Relaxed structures: Pd2Te

The outermost plane of Pd on both faces of a (001) film of Pd2Te was replaced by Ni, Ag or Pt. The film has 9 atoms in its cell. They relaxed, at the in-plane lattice that an earlier step gave it.

A (001) film of Pd2Te, about 12 Å thick, relaxed in PBEsol:
9
Lattice="3.5471 0 0 0 3.5471 0 0 0 24.0215" pbc="T T F"
Pd 0 0 6.713
Te 1.774 1.774 7.813
Pd 0 0 9.409
Pd 1.774 1.774 10.591
Te 0 0 12.011
Pd 1.774 1.774 13.43
Pd 0 0 14.612
Te 1.774 1.774 16.208
Pd 0 0 17.309

A (001) film of Pd2Te, about 12 Å thick, relaxed in r2SCAN:
9
Lattice="3.5471 0 0 0 3.5471 0 0 0 24.0215" pbc="T T F"
Pd 0 0 6.621
Te 1.774 1.774 7.718
Pd 0 0 9.36
Pd 1.774 1.774 10.582
Te 0 0 12.011
Pd 1.774 1.774 13.439
Pd 0 0 14.661
Te 1.774 1.774 16.303
Pd 0 0 17.4

A (001) film of Pd2Te, about 12 Å thick, with Ni for the outermost Pd, relaxed in PBEsol:
9
Lattice="3.5471 0 0 0 3.5471 0 0 0 23.6185" pbc="T T F"
Ni 0 0 6.761
Te 1.774 1.774 7.542
Pd 0 0 9.248
Pd 1.774 1.774 10.364
Te 0 0 11.809
Pd 1.774 1.774 13.254
Pd 0 0 14.371
Te 1.774 1.774 16.076
Ni 0 0 16.857

A (001) film of Pd2Te, about 12 Å thick, with Ni for the outermost Pd, relaxed in r2SCAN:
9
Lattice="3.5471 0 0 0 3.5471 0 0 0 23.6185" pbc="T T F"
Ni 0 0 6.683
Te 1.774 1.774 7.4
Pd 0 0 9.206
Pd 1.774 1.774 10.361
Te 0 0 11.809
Pd 1.774 1.774 13.257
Pd 0 0 14.412
Te 1.774 1.774 16.218
Ni 0 0 16.935

A (001) film of Pd2Te, about 12 Å thick, with Ag for the outermost Pd, relaxed in PBEsol:
9
Lattice="3.5471 0 0 0 3.5471 0 0 0 23.6185" pbc="T T F"
Ag 0 0 6.166
Te 1.774 1.774 7.75
Pd 0 0 9.015
Pd 1.774 1.774 10.409
Te 0 0 11.809
Pd 1.774 1.774 13.21
Pd 0 0 14.604
Te 1.774 1.774 15.869
Ag 0 0 17.453

A (001) film of Pd2Te, about 12 Å thick, with Ag for the outermost Pd, relaxed in r2SCAN:
9
Lattice="3.5471 0 0 0 3.5471 0 0 0 23.6185" pbc="T T F"
Ag 0 0 6.013
Te 1.774 1.774 7.694
Pd 0 0 8.944
Pd 1.774 1.774 10.393
Te 0 0 11.809
Pd 1.774 1.774 13.225
Pd 0 0 14.675
Te 1.774 1.774 15.924
Ag 0 0 17.606

A (001) film of Pd2Te, about 12 Å thick, with Pt for the outermost Pd, relaxed in PBEsol:
9
Lattice="3.5471 0 0 0 3.5471 0 0 0 23.6185" pbc="T T F"
Pt 0 0 6.532
Te 1.774 1.774 7.513
Pd 0 0 9.239
Pd 1.774 1.774 10.385
Te 0 0 11.809
Pd 1.774 1.774 13.234
Pd 0 0 14.379
Te 1.774 1.774 16.105
Pt 0 0 17.086

A (001) film of Pd2Te, about 12 Å thick, with Pt for the outermost Pd, relaxed in r2SCAN:
9
Lattice="3.5471 0 0 0 3.5471 0 0 0 23.6185" pbc="T T F"
Pt 0 0 6.432
Te 1.774 1.774 7.345
Pd 0 0 9.197
Pd 1.774 1.774 10.387
Te 0 0 11.809
Pd 1.774 1.774 13.231
Pd 0 0 14.421
Te 1.774 1.774 16.274
Pt 0 0 17.186
